Relaxed structures: NaAlO2

In strained NaAlO2, one Al atom in 7 was replaced by Si, Cd or Pb. All runs used one cell of 28 atoms, in which the atoms and the lattice normal to the strained plane relaxed.

Si substituting for Al in NaAlO2 (R-3m), under +1.2% of biaxial strain in the (0001) plane (on the ordered crystal's own axes), 1 in 7, relaxed in PBE (Quantum ESPRESSO):
{"group": "R-3", "cell": {"a": 7.764, "c": 16.467}, "sites": [["Al", "18f", 0.0466, 0.81, 0.6669], ["Na", "3b", 0, 0, 0.5], ["Na", "18f", 0.0478, 0.8089, 0.1668], ["O", "6c", 0, 0, 0.2712], ["O", "18f", 0.0449, 0.8202, 0.9406], ["O", "18f", 0.0473, 0.8089, 0.3936], ["Si", "3a", 0, 0, 0]]}

Cd substituting for Al in NaAlO2 (R-3m), under +1.2% of biaxial strain in the (0001) plane (on the ordered crystal's own axes), 1 in 7, spin-polarized, relaxed in PBE (Quantum ESPRESSO):
{"group": "R-3", "cell": {"a": 7.764, "c": 16.285}, "sites": [["Al", "18f", 0.0418, 0.8098, 0.6668], ["Cd", "3a", 0, 0, 0], ["Na", "3b", 0, 0, 0.5], ["Na", "18f", 0.0564, 0.8176, 0.1645], ["O", "6c", 0, 0, 0.2712], ["O", "18f", 0.0441, 0.8082, 0.3957], ["O", "18f", 0.0552, 0.7873, 0.9335]]}

Pb substituting for Al in NaAlO2 (R-3m), under +1.2% of biaxial strain in the (0001) plane (on the ordered crystal's own axes), 1 in 7, spin-polarized, relaxed in PBE (Quantum ESPRESSO):
{"group": "R-3", "cell": {"a": 7.764, "c": 16.447}, "sites": [["Al", "18f", 0.039, 0.8106, 0.667], ["Na", "3b", 0, 0, 0.5], ["Na", "18f", 0.0606, 0.8201, 0.1653], ["O", "6c", 0, 0, 0.2721], ["O", "18f", 0.0412, 0.8063, 0.3952], ["O", "18f", 0.0564, 0.7817, 0.9319], ["Pb", "3a", 0, 0, 0]]}
